Crystal record: CuFI (P3m1)

CuFI was derived from HgFI (P3m1; itself made from CdI2 by substitution) by replacing Hg by Cu.

How was it computed?
Structure relaxed by PBE+D3(BJ) in the program VASP.

Computing times, on virtual CPUs of a shared server
Method | k-points | One run
PBE+D3(BJ) (VASP) | 11×11×8 | 4.1 min on 1 CPU
r2SCAN+rVV10 (VASP) | 11×11×8 | 5.9 min on 4 CPUs
One run is the wall time to compute the 3-atom cell from scratch, at fixed geometry with those k-points, plus any analysis of its bands, orbitals and charges, which differs between methods.

The cell's proportions changed by 26% as it relaxed. A machine-learned potential finds that this structure, once disturbed, distorts and gains at least 75 meV per atom. The density of states is a broadened average over interpolated bands, and can be 20% or more from the value at the Fermi level itself. The formation energy's elemental references include the I2 molecule. The Fermi velocity is from interpolated bands, which at times puts it 10 to 20% too low.

What does the calculation predict?
Method | Formation energy (eV/atom) | Volume per atom (Å³) | Density of states at E_F (states/eV per atom) | Mean Fermi velocity (10⁵ m/s)
PBE+D3(BJ) | −0.752 | 19.01 | 0.98 | 2.6

It has no band gap in PBE+D3(BJ), and the states at the Fermi level are mainly Cu d and I p.

Where are the atoms?
{"space_group": "P3m1 (No. 156)", "abc_angstrom": [3.487, 3.487, 5.415], "angles": [90, 90, 120], "sites": [["F", "1c", 0.6667, 0.3333, 0.7871], ["I", "1b", 0.3333, 0.6667, 0.2739], ["Cu", "1a", 0, 0, 0.939]]}